Relaxed structures: K2AgSbO4

Biaxial strain was applied to K2AgSbO4 in the (001) plane. Positive strain is tensile. The atoms and the rest of the lattice relaxed, so that the only stress is the imposed one.

K2AgSbO4 (I-4), relaxed in vdW-DF3-opt2 (Quantum ESPRESSO):
{"group": "I-4", "cell": {"a": 6.355, "c": 7.179}, "sites": [["Ag", "2b", 0, 0, 0.5], ["K", "2a", 0, 0, 0], ["K", "2d", 0, 0.5, 0.75], ["O", "8g", 0.1593, 0.6915, 0.4007], ["Sb", "2c", 0, 0.5, 0.25]]}

K2AgSbO4 (I-4), relaxed in r2SCAN+SOC (our DFT code):
{"group": "I-4", "cell": {"a": 6.342, "c": 7.24}, "sites": [["Ag", "2b", 0, 0, 0.5], ["K", "2a", 0, 0, 0], ["K", "2d", 0, 0.5, 0.75], ["O", "8g", 0.1566, 0.6897, 0.3975], ["Sb", "2c", 0, 0.5, 0.25]]}

K2AgSbO4 (I-4), relaxed in HSE06 (our DFT code):
{"group": "I-4", "cell": {"a": 6.335, "c": 7.469}, "sites": [["Ag", "2b", 0, 0, 0.5], ["K", "2a", 0, 0, 0], ["K", "2d", 0, 0.5, 0.75], ["O", "8g", 0.1566, 0.6884, 0.3921], ["Sb", "2c", 0, 0.5, 0.25]]}

K2AgSbO4 (I-4), relaxed in LDA (CP2K):
{"group": "I-4", "cell": {"a": 6.235, "c": 7.021}, "sites": [["Ag", "2b", 0, 0, 0.5], ["K", "2a", 0, 0, 0], ["K", "2d", 0, 0.5, 0.75], ["O", "8g", 0.1598, 0.6938, 0.4042], ["Sb", "2c", 0, 0.5, 0.25]]}

K2AgSbO4 (I-4), -2% biaxial strain in the (001) plane, relaxed in r2SCAN (our DFT code):
{"group": "I-4", "cell": {"a": 6.216, "c": 7.509}, "sites": [["Ag", "2b", 0, 0, 0.5], ["K", "2a", 0, 0, 0], ["K", "2d", 0, 0.5, 0.75], ["O", "8g", 0.1624, 0.694, 0.3891], ["Sb", "2c", 0, 0.5, 0.25]]}

K2AgSbO4 (I-4), -2% biaxial strain in the (001) plane, relaxed in PBEsol (our DFT code):
{"group": "I-4", "cell": {"a": 6.173, "c": 7.556}, "sites": [["Ag", "2b", 0, 0, 0.5], ["K", "2a", 0, 0, 0], ["K", "2d", 0, 0.5, 0.75], ["O", "8g", 0.1635, 0.6975, 0.3891], ["Sb", "2c", 0, 0.5, 0.25]]}

K2AgSbO4 (I-4), -2% biaxial strain in the (001) plane, relaxed in vdW-DF3-opt2 (Quantum ESPRESSO):
{"group": "I-4", "cell": {"a": 6.228, "c": 7.43}, "sites": [["Ag", "2b", 0, 0, 0.5], ["K", "2a", 0, 0, 0], ["K", "2d", 0, 0.5, 0.75], ["O", "8g", 0.1653, 0.6959, 0.3923], ["Sb", "2c", 0, 0.5, 0.25]]}

K2AgSbO4 (I-4), -2% biaxial strain in the (001) plane, relaxed in r2SCAN+SOC (our DFT code):
{"group": "I-4", "cell": {"a": 6.215, "c": 7.51}, "sites": [["Ag", "2b", 0, 0, 0.5], ["K", "2a", 0, 0, 0], ["K", "2d", 0, 0.5, 0.75], ["O", "8g", 0.1624, 0.694, 0.3891], ["Sb", "2c", 0, 0.5, 0.25]]}

K2AgSbO4 (I-4), -2% biaxial strain in the (001) plane, relaxed in HSE06 (our DFT code):
{"group": "I-4", "cell": {"a": 6.207, "c": 7.841}, "sites": [["Ag", "2b", 0, 0, 0.5], ["K", "2a", 0, 0, 0], ["K", "2d", 0, 0.5, 0.75], ["O", "8g", 0.1623, 0.6933, 0.3823], ["Sb", "2c", 0, 0.5, 0.25]]}

K2AgSbO4 (I-4), -2% biaxial strain in the (001) plane, relaxed in LDA (CP2K):
{"group": "I-4", "cell": {"a": 6.11, "c": 7.274}, "sites": [["Ag", "2b", 0, 0, 0.5], ["K", "2a", 0, 0, 0], ["K", "2d", 0, 0.5, 0.75], ["O", "8g", 0.1663, 0.698, 0.3952], ["Sb", "2c", 0, 0.5, 0.25]]}

K2AgSbO4 (I-4), -1% biaxial strain in the (001) plane, relaxed in r2SCAN (our DFT code):
{"group": "I-4", "cell": {"a": 6.279, "c": 7.356}, "sites": [["Ag", "2b", 0, 0, 0.5], ["K", "2a", 0, 0, 0], ["K", "2d", 0, 0.5, 0.75], ["O", "8g", 0.1595, 0.6916, 0.3938], ["Sb", "2c", 0, 0.5, 0.25]]}

K2AgSbO4 (I-4), -1% biaxial strain in the (001) plane, relaxed in PBEsol (our DFT code):
{"group": "I-4", "cell": {"a": 6.236, "c": 7.385}, "sites": [["Ag", "2b", 0, 0, 0.5], ["K", "2a", 0, 0, 0], ["K", "2d", 0, 0.5, 0.75], ["O", "8g", 0.1604, 0.6949, 0.3943], ["Sb", "2c", 0, 0.5, 0.25]]}

K2AgSbO4 (I-4), -1% biaxial strain in the (001) plane, relaxed in vdW-DF3-opt2 (Quantum ESPRESSO):
{"group": "I-4", "cell": {"a": 6.291, "c": 7.286}, "sites": [["Ag", "2b", 0, 0, 0.5], ["K", "2a", 0, 0, 0], ["K", "2d", 0, 0.5, 0.75], ["O", "8g", 0.1622, 0.6935, 0.397], ["Sb", "2c", 0, 0.5, 0.25]]}

K2AgSbO4 (I-4), -1% biaxial strain in the (001) plane, relaxed in r2SCAN+SOC (our DFT code):
{"group": "I-4", "cell": {"a": 6.278, "c": 7.357}, "sites": [["Ag", "2b", 0, 0, 0.5], ["K", "2a", 0, 0, 0], ["K", "2d", 0, 0.5, 0.75], ["O", "8g", 0.1595, 0.6917, 0.3937], ["Sb", "2c", 0, 0.5, 0.25]]}

K2AgSbO4 (I-4), -1% biaxial strain in the (001) plane, relaxed in HSE06 (our DFT code):
{"group": "I-4", "cell": {"a": 6.27, "c": 7.637}, "sites": [["Ag", "2b", 0, 0, 0.5], ["K", "2a", 0, 0, 0], ["K", "2d", 0, 0.5, 0.75], ["O", "8g", 0.1595, 0.6908, 0.3874], ["Sb", "2c", 0, 0.5, 0.25]]}

K2AgSbO4 (I-4), -1% biaxial strain in the (001) plane, relaxed in LDA (CP2K):
{"group": "I-4", "cell": {"a": 6.172, "c": 7.128}, "sites": [["Ag", "2b", 0, 0, 0.5], ["K", "2a", 0, 0, 0], ["K", "2d", 0, 0.5, 0.75], ["O", "8g", 0.1629, 0.6956, 0.4003], ["Sb", "2c", 0, 0.5, 0.25]]}

K2AgSbO4 (I-4), +1% biaxial strain in the (001) plane, relaxed in r2SCAN (our DFT code):
{"group": "I-4", "cell": {"a": 6.406, "c": 7.15}, "sites": [["Ag", "2b", 0, 0, 0.5], ["K", "2a", 0, 0, 0], ["K", "2d", 0, 0.5, 0.75], ["O", "8g", 0.1539, 0.6882, 0.4004], ["Sb", "2c", 0, 0.5, 0.25]]}

K2AgSbO4 (I-4), +1% biaxial strain in the (001) plane, relaxed in PBEsol (our DFT code):
{"group": "I-4", "cell": {"a": 6.362, "c": 7.157}, "sites": [["Ag", "2b", 0, 0, 0.5], ["K", "2a", 0, 0, 0], ["K", "2d", 0, 0.5, 0.75], ["O", "8g", 0.1544, 0.6913, 0.4017], ["Sb", "2c", 0, 0.5, 0.25]]}

K2AgSbO4 (I-4), +1% biaxial strain in the (001) plane, relaxed in vdW-DF3-opt2 (Quantum ESPRESSO):
{"group": "I-4", "cell": {"a": 6.418, "c": 7.096}, "sites": [["Ag", "2b", 0, 0, 0.5], ["K", "2a", 0, 0, 0], ["K", "2d", 0, 0.5, 0.75], ["O", "8g", 0.1566, 0.69, 0.4036], ["Sb", "2c", 0, 0.5, 0.25]]}

K2AgSbO4 (I-4), +1% biaxial strain in the (001) plane, relaxed in r2SCAN+SOC (our DFT code):
{"group": "I-4", "cell": {"a": 6.405, "c": 7.151}, "sites": [["Ag", "2b", 0, 0, 0.5], ["K", "2a", 0, 0, 0], ["K", "2d", 0, 0.5, 0.75], ["O", "8g", 0.1539, 0.6882, 0.4003], ["Sb", "2c", 0, 0.5, 0.25]]}

K2AgSbO4 (I-4), +1% biaxial strain in the (001) plane, relaxed in HSE06 (our DFT code):
{"group": "I-4", "cell": {"a": 6.397, "c": 7.35}, "sites": [["Ag", "2b", 0, 0, 0.5], ["K", "2a", 0, 0, 0], ["K", "2d", 0, 0.5, 0.75], ["O", "8g", 0.1538, 0.6865, 0.3957], ["Sb", "2c", 0, 0.5, 0.25]]}

K2AgSbO4 (I-4), +1% biaxial strain in the (001) plane, relaxed in LDA (CP2K):
{"group": "I-4", "cell": {"a": 6.297, "c": 6.94}, "sites": [["Ag", "2b", 0, 0, 0.5], ["K", "2a", 0, 0, 0], ["K", "2d", 0, 0.5, 0.75], ["O", "8g", 0.1569, 0.6925, 0.4071], ["Sb", "2c", 0, 0.5, 0.25]]}

K2AgSbO4 (I-4), +2% biaxial strain in the (001) plane, relaxed in r2SCAN (our DFT code):
{"group": "I-4", "cell": {"a": 6.47, "c": 7.079}, "sites": [["Ag", "2b", 0, 0, 0.5], ["K", "2a", 0, 0, 0], ["K", "2d", 0, 0.5, 0.75], ["O", "8g", 0.1512, 0.6869, 0.4027], ["Sb", "2c", 0, 0.5, 0.25]]}

K2AgSbO4 (I-4), +2% biaxial strain in the (001) plane, relaxed in PBEsol (our DFT code):
{"group": "I-4", "cell": {"a": 6.425, "c": 7.08}, "sites": [["Ag", "2b", 0, 0, 0.5], ["K", "2a", 0, 0, 0], ["K", "2d", 0, 0.5, 0.75], ["O", "8g", 0.1515, 0.69, 0.4042], ["Sb", "2c", 0, 0.5, 0.25]]}

K2AgSbO4 (I-4), +2% biaxial strain in the (001) plane, relaxed in vdW-DF3-opt2 (Quantum ESPRESSO):
{"group": "I-4", "cell": {"a": 6.482, "c": 7.03}, "sites": [["Ag", "2b", 0, 0, 0.5], ["K", "2a", 0, 0, 0], ["K", "2d", 0, 0.5, 0.75], ["O", "8g", 0.1539, 0.6887, 0.4059], ["Sb", "2c", 0, 0.5, 0.25]]}

K2AgSbO4 (I-4), +2% biaxial strain in the (001) plane, relaxed in r2SCAN+SOC (our DFT code):
{"group": "I-4", "cell": {"a": 6.468, "c": 7.079}, "sites": [["Ag", "2b", 0, 0, 0.5], ["K", "2a", 0, 0, 0], ["K", "2d", 0, 0.5, 0.75], ["O", "8g", 0.1512, 0.687, 0.4027], ["Sb", "2c", 0, 0.5, 0.25]]}

K2AgSbO4 (I-4), +2% biaxial strain in the (001) plane, relaxed in HSE06 (our DFT code):
{"group": "I-4", "cell": {"a": 6.46, "c": 7.254}, "sites": [["Ag", "2b", 0, 0, 0.5], ["K", "2a", 0, 0, 0], ["K", "2d", 0, 0.5, 0.75], ["O", "8g", 0.1511, 0.685, 0.3987], ["Sb", "2c", 0, 0.5, 0.25]]}

K2AgSbO4 (I-4), +2% biaxial strain in the (001) plane, relaxed in LDA (CP2K):
{"group": "I-4", "cell": {"a": 6.359, "c": 6.875}, "sites": [["Ag", "2b", 0, 0, 0.5], ["K", "2a", 0, 0, 0], ["K", "2d", 0, 0.5, 0.75], ["O", "8g", 0.154, 0.6913, 0.4095], ["Sb", "2c", 0, 0.5, 0.25]]}

K2AgSbO4 (I-4), +2% biaxial strain in the (001) plane, other dimensions held, relaxed in r2SCAN (our DFT code):
{"group": "I-4", "cell": {"a": 6.47, "c": 7.24}, "sites": [["Ag", "2b", 0, 0, 0.5], ["K", "2a", 0, 0, 0], ["K", "2d", 0, 0.5, 0.75], ["O", "8g", 0.1508, 0.687, 0.3998], ["Sb", "2c", 0, 0.5, 0.25]]}

K2AgSbO4 (I-4), +2% biaxial strain in the (001) plane, other dimensions held, relaxed in PBEsol (our DFT code):
{"group": "I-4", "cell": {"a": 6.425, "c": 7.256}, "sites": [["Ag", "2b", 0, 0, 0.5], ["K", "2a", 0, 0, 0], ["K", "2d", 0, 0.5, 0.75], ["O", "8g", 0.1512, 0.6902, 0.4009], ["Sb", "2c", 0, 0.5, 0.25]]}

K2AgSbO4 (I-4), +2% biaxial strain in the (001) plane, other dimensions held, relaxed in vdW-DF3-opt2 (Quantum ESPRESSO):
{"group": "I-4", "cell": {"a": 6.482, "c": 7.178}, "sites": [["Ag", "2b", 0, 0, 0.5], ["K", "2a", 0, 0, 0], ["K", "2d", 0, 0.5, 0.75], ["O", "8g", 0.1536, 0.6886, 0.4033], ["Sb", "2c", 0, 0.5, 0.25]]}

K2AgSbO4 (I-4), +2% biaxial strain in the (001) plane, other dimensions held, relaxed in r2SCAN+SOC (our DFT code):
{"group": "I-4", "cell": {"a": 6.468, "c": 7.241}, "sites": [["Ag", "2b", 0, 0, 0.5], ["K", "2a", 0, 0, 0], ["K", "2d", 0, 0.5, 0.75], ["O", "8g", 0.1508, 0.6871, 0.3998], ["Sb", "2c", 0, 0.5, 0.25]]}

K2AgSbO4 (I-4), +2% biaxial strain in the (001) plane, other dimensions held, relaxed in HSE06 (our DFT code):
{"group": "I-4", "cell": {"a": 6.46, "c": 7.475}, "sites": [["Ag", "2b", 0, 0, 0.5], ["K", "2a", 0, 0, 0], ["K", "2d", 0, 0.5, 0.75], ["O", "8g", 0.151, 0.6854, 0.3944], ["Sb", "2c", 0, 0.5, 0.25]]}

K2AgSbO4 (I-4), +2% biaxial strain in the (001) plane, other dimensions held, relaxed in LDA (CP2K):
{"group": "I-4", "cell": {"a": 6.359, "c": 7.022}, "sites": [["Ag", "2b", 0, 0, 0.5], ["K", "2a", 0, 0, 0], ["K", "2d", 0, 0.5, 0.75], ["O", "8g", 0.1537, 0.6913, 0.4068], ["Sb", "2c", 0, 0.5, 0.25]]}
